Relaxed structures: TiSi2

In TiSi2, every Ti atom was replaced by Hf or Ta. Each began in the structure of TiSi2, and the atoms and the lattice relaxed within its symmetry.

HfSi2 (Fddd), relaxed in r2SCAN (VASP):
{"group": "Fddd", "origin": 2, "cell": {"a": 5.027, "b": 8.58, "c": 8.882}, "sites": [["Hf", "8b", 0.125, 0.125, 0.625], ["Si", "16f", 0.125, 0.2791, 0.125]]}

HfSi2 (Fddd), held on the lattice of TiSi2, relaxed in r2SCAN (VASP):
{"group": "Fddd", "origin": 2, "cell": {"a": 4.779, "b": 8.223, "c": 8.535}, "sites": [["Hf", "8b", 0.125, 0.125, 0.625], ["Si", "16f", 0.125, 0.2817, 0.125]]}
